Relaxed structures: Hg2AsF

In Hg2AsF at 10 GPa, every Hg atom was replaced by Mg, Ca or Cd. Each began in the structure of Hg2AsF, and the atoms and the lattice relaxed at 10 GPa within its symmetry.

Hg2AsF (R-3m), at 10 GPa, relaxed in PBEsol (VASP) (doubtful):
{"group": "R-3m", "cell": {"a": 4.578, "c": 10.769}, "sites": [["As", "3a", 0, 0, 0], ["F", "3b", 0, 0, 0.5], ["Hg", "6c", 0, 0, 0.2541]]}

Ca2AsF (R-3m), at 10 GPa, relaxed in PBEsol (VASP) (doubtful):
{"group": "R-3m", "cell": {"a": 4.945, "c": 10.104}, "sites": [["As", "3a", 0, 0, 0], ["Ca", "6c", 0, 0, 0.2739], ["F", "3b", 0, 0, 0.5]]}
